Relaxed structures: Fe3GaN

In Fe3GaN, every N atom was replaced by B, O or P. Each began in the structure of Fe3GaN, and the atoms and the lattice relaxed within its symmetry.

Fe3GaN (Pm-3m), spin-polarized, relaxed in PBEsol (VASP):
{"group": "Pm-3m", "cell": {"a": 3.731}, "sites": [["Fe", "3d", 0, 0, 0.5], ["Ga", "1b", 0.5, 0.5, 0.5], ["N", "1a", 0, 0, 0]]}

Fe3GaB (Pm-3m), held on the lattice of Fe3GaN, spin-polarized, relaxed in PBEsol (VASP):
{"group": "Pm-3m", "cell": {"a": 3.732}, "sites": [["B", "1a", 0, 0, 0], ["Fe", "3d", 0, 0, 0.5], ["Ga", "1b", 0.5, 0.5, 0.5]]}
